Relaxed structures: W3MoSe8

In W3MoSe8, one Se atom in 16 (site 2 of 4) was replaced by Cl, Br or Te. All runs used one cell of 24 atoms, in which the atoms and the lattice relaxed.

Cl substituting for Se (site 2 of 4) in W3MoSe8 (Pmm2), 1 in 16, spin-polarized, relaxed in PBE+D3(BJ) (GPAW) (doubtful):
24
Lattice="-6.5207 0 0 3.2604 0.0005 5.6472 0 12.7316 0.001" pbc="T T T"
Se -4.893 1.689 0.94
Se -1.628 1.689 0.94
W -4.892 6.36 0.942
W -1.629 6.36 0.942
Se -4.89 11.049 0.939
Se -1.631 11.049 0.939
W -3.26 0.004 1.889
W 0 0.001 1.888
Se -3.26 4.654 1.888
Cl 0 4.722 1.884
Se -3.26 8.056 1.868
Se 0 8.064 1.884
Se -3.26 1.692 3.767
Se 0 1.693 3.764
W -3.26 6.359 3.766
W 0 6.36 3.765
Se -3.26 11.045 3.768
Se 0 11.046 3.769
Mo -1.63 0.004 4.7
Mo 1.63 0.004 4.7
Se -1.634 4.654 4.704
Se 1.634 4.654 4.704
Se -1.617 8.057 4.714
Se 1.617 8.057 4.714

Br substituting for Se (site 2 of 4) in W3MoSe8 (Pmm2), 1 in 16, relaxed in PBE+D3(BJ) (GPAW):
24
Lattice="-6.5399 0 0 3.2699 0.0011 5.6638 0 12.7714 0.0026" pbc="T T T"
Se -4.903 1.679 0.94
Se -1.637 1.679 0.94
W -4.894 6.401 0.938
W -1.646 6.401 0.938
Se -4.905 11.088 0.944
Se -1.635 11.088 0.944
W 0 -0.001 1.893
Br 0 4.595 1.892
Se -3.27 4.698 1.895
Se -3.27 8.096 1.878
Se 0 8.079 1.89
W -3.27 12.77 1.899
Se -3.27 1.687 3.777
Se 0 1.684 3.778
W -3.27 6.398 3.778
W 0 6.401 3.792
Se -3.27 11.083 3.781
Se 0 11.086 3.78
Se -1.639 4.698 4.719
Se 1.639 4.698 4.719
Se -1.625 8.097 4.727
Se 1.625 8.097 4.727
Mo -1.637 12.77 4.715
Mo 1.637 12.77 4.715

Te substituting for Se (site 2 of 4) in W3MoSe8 (Pmm2), 1 in 16, relaxed in PBE+D3(BJ) (GPAW):
24
Lattice="-6.5789 0 0 3.2894 0.0013 5.6979 0 12.8524 0.003" pbc="T T T"
Se -4.927 1.65 0.941
Se -1.652 1.65 0.941
W -4.916 6.471 0.942
W -1.663 6.471 0.942
Se -4.937 11.158 0.951
Se -1.642 11.158 0.951
Te 0 4.571 1.903
Se -3.289 4.782 1.903
Se 0 8.122 1.902
Se -3.289 8.155 1.909
W -3.289 12.829 1.91
W 0 12.838 1.907
Se -3.289 1.66 3.798
Se 0 1.653 3.807
W -3.289 6.465 3.802
W 0 6.471 3.823
Se -3.289 11.154 3.802
Se 0 11.157 3.799
Se -1.651 8.156 4.747
Se 1.651 8.156 4.747
Mo -1.647 12.83 4.743
Mo 1.647 12.83 4.743
Se -1.645 4.783 4.751
Se 1.645 4.783 4.751
